Relaxed structures: K2Li4BiAs

In K2Li4BiAs, every Li atom was replaced by Na or Ag. Each began in the structure of K2Li4BiAs, and the atoms and the lattice relaxed within its symmetry.

K2Li4BiAs (Pmm2), relaxed in r2SCAN (our DFT code):
{"group": "Pmm2", "cell": {"a": 4.653, "b": 6.909, "c": 6.52}, "sites": [["As", "1b", 0, 0.5, 0.6674], ["Bi", "1c", 0.5, 0, 0.3216], ["K", "1a", 0, 0, 0.8864], ["K", "1d", 0.5, 0.5, 0.0898], ["Li", "2g", 0, 0.2133, 0.4115], ["Li", "2h", 0.5, 0.3148, 0.6058]]}

K2Li4BiAs (Pmm2), relaxed in optPBE-vdW (VASP):
{"group": "Pmm2", "cell": {"a": 4.672, "b": 6.9, "c": 6.555}, "sites": [["As", "1b", 0, 0.5, 0.6703], ["Bi", "1c", 0.5, 0, 0.3187], ["K", "1a", 0, 0, 0.8864], ["K", "1d", 0.5, 0.5, 0.09], ["Li", "2g", 0, 0.2144, 0.4108], ["Li", "2h", 0.5, 0.3134, 0.6066]]}

K2Li4BiAs (Pmm2), relaxed in r2SCAN+SOC (our DFT code):
{"group": "Pmm2", "cell": {"a": 4.648, "b": 6.894, "c": 6.542}, "sites": [["As", "1b", 0, 0.5, 0.6674], ["Bi", "1c", 0.5, 0, 0.3215], ["K", "1a", 0, 0, 0.8877], ["K", "1d", 0.5, 0.5, 0.0888], ["Li", "2g", 0, 0.2134, 0.4117], ["Li", "2h", 0.5, 0.3145, 0.6056]]}

K2Na4BiAs (Pmm2), relaxed in PBEsol (our DFT code):
{"group": "Pmm2", "cell": {"a": 5.233, "b": 6.777, "c": 7.291}, "sites": [["As", "1b", 0, 0.5, 0.7209], ["Bi", "1c", 0.5, 0, 0.2661], ["K", "1a", 0, 0, 0.9171], ["K", "1d", 0.5, 0.5, 0.0593], ["Na", "2g", 0, 0.2403, 0.3904], ["Na", "2h", 0.5, 0.2783, 0.6279]]}

K2Na4BiAs (Pmm2), relaxed in HSE06 (our DFT code):
{"group": "Pmm2", "cell": {"a": 5.251, "b": 6.808, "c": 7.421}, "sites": [["As", "1b", 0, 0.5, 0.7169], ["Bi", "1c", 0.5, 0, 0.2704], ["K", "1a", 0, 0, 0.9209], ["K", "1d", 0.5, 0.5, 0.0556], ["Na", "2g", 0, 0.2381, 0.3938], ["Na", "2h", 0.5, 0.2807, 0.6243]]}

K2Ag4BiAs (Pmm2), relaxed in PBEsol (our DFT code):
{"group": "Pmm2", "cell": {"a": 4.756, "b": 7.008, "c": 6.558}, "sites": [["Ag", "2g", 0, 0.2067, 0.429], ["Ag", "2h", 0.5, 0.3073, 0.5922], ["As", "1b", 0, 0.5, 0.6911], ["Bi", "1c", 0.5, 0, 0.2875], ["K", "1a", 0, 0, 0.882], ["K", "1d", 0.5, 0.5, 0.097]]}

K2Ag4BiAs (Pmm2), relaxed in optPBE-vdW (VASP):
{"group": "Pmm2", "cell": {"a": 4.875, "b": 7.025, "c": 6.653}, "sites": [["Ag", "2g", 0, 0.2142, 0.4213], ["Ag", "2h", 0.5, 0.3016, 0.5986], ["As", "1b", 0, 0.5, 0.707], ["Bi", "1c", 0.5, 0, 0.2765], ["K", "1a", 0, 0, 0.877], ["K", "1d", 0.5, 0.5, 0.0998]]}

K2Ag4BiAs (Pmm2), relaxed in r2SCAN+SOC (our DFT code):
{"group": "Pmm2", "cell": {"a": 4.817, "b": 6.97, "c": 6.654}, "sites": [["Ag", "2g", 0, 0.2083, 0.4303], ["Ag", "2h", 0.5, 0.305, 0.5921], ["As", "1b", 0, 0.5, 0.6996], ["Bi", "1c", 0.5, 0, 0.2792], ["K", "1a", 0, 0, 0.8825], ["K", "1d", 0.5, 0.5, 0.0939]]}

K2Ag4BiAs (Pmm2), relaxed in HSE06 (our DFT code):
{"group": "Pmm2", "cell": {"a": 4.84, "b": 7.067, "c": 6.702}, "sites": [["Ag", "2g", 0, 0.2089, 0.4275], ["Ag", "2h", 0.5, 0.3058, 0.5926], ["As", "1b", 0, 0.5, 0.6927], ["Bi", "1c", 0.5, 0, 0.2893], ["K", "1a", 0, 0, 0.885], ["K", "1d", 0.5, 0.5, 0.0926]]}
